ZrTiSiN (R3m)

This crystal was derived from ZrNbSiN (R3m; itself made from ZrTaCN by substitution) by replacing Nb by V, then replacing V by Ti.

LDA: plane-wave DFT, gave the structure
PET-OMat-S: machine-learned potential, relaxed for itself
r2SCAN: meta-GGA DFT, relaxed for itself

Computing times, on virtual CPUs of a shared Intel Xeon (Granite Rapids) server
Method | k-points | One run
LDA | 13×13×13 | 1.9 min on 1 CPU
r2SCAN | 13×13×13 | 2.2 min on 1 CPU
PET-OMat-S | n/a | 1.1 s on 1 CPU
One run is the wall time to compute the 4-atom cell from scratch, at fixed geometry with those k-points, plus any analysis of its bands, orbitals and charges, which differs between methods.

A machine-learned potential finds that this structure, once disturbed, distorts and gains at least 32 meV per atom. The density of states is a broadened average over interpolated bands, and can be 20% or more from the value at the Fermi level itself. The Fermi velocity is from interpolated bands, which at times puts it 10 to 20% too low.

Formation energy (eV/atom): LDA gives −1.305, PET-OMat-S gives −1.087, r2SCAN gives −1.128
Volume per atom (Å³): LDA gives 13.49, PET-OMat-S gives 14.18, r2SCAN gives 14.08
Bulk modulus (GPa): PET-OMat-S gives 154
Density of states at E_F (states/eV per atom): LDA gives 0.52, r2SCAN gives 0.52
Highest phonon at Γ (cm⁻¹): LDA gives 583, PET-OMat-S gives 524
Mean Fermi velocity (10⁵ m/s): LDA gives 4.8, r2SCAN gives 4.8

It has no band gap in LDA, and the states at the Fermi level are mainly Ti d and Zr d.

At 0 K, LDA finds no imaginary vibration at the zone centre, though PET-OMat-S finds it unstable, with imaginary vibration in a supercell of 16 atoms (down to 160i cm⁻¹).

data_ZrTiSiN
_symmetry_space_group_name_H-M 'R3m'
_symmetry_Int_Tables_number 160
_cell_length_a 3.071
_cell_length_b 3.071
_cell_length_c 19.811
_cell_angle_alpha 90
_cell_angle_beta 90
_cell_angle_gamma 120
loop_
_atom_site_label
_atom_site_fract_x
_atom_site_fract_y
_atom_site_fract_z
N1 0 0 0.4929
Si1 0 0 0.0056
Zr1 0 0 0.2278
Ti1 0 0 0.7737